Relaxed structures: ScAlN2

In ScAlN2, every Al atom was replaced by B, Ga or In. Each began in the structure of ScAlN2, and the atoms and the lattice relaxed within its symmetry.

ScBN2 (R-3m), unstable to distortion according to a learned potential, relaxed in PBE:
{"group": "R-3m", "cell": {"a": 2.882, "c": 28.166}, "sites": [["B", "6c", 0, 0, 0.3715], ["N", "3a", 0, 0, 0], ["N", "3b", 0, 0, 0.5], ["N", "6c", 0, 0, 0.2641], ["Sc", "6c", 0, 0, 0.1185]]}

ScGaN2 (R-3m), held on the lattice of ScAlN2, relaxed in PBE:
{"group": "R-3m", "cell": {"a": 3.047, "c": 29.783}, "sites": [["Ga", "6c", 0, 0, 0.3739], ["N", "3a", 0, 0, 0], ["N", "3b", 0, 0, 0.5], ["N", "6c", 0, 0, 0.2534], ["Sc", "6c", 0, 0, 0.1229]]}
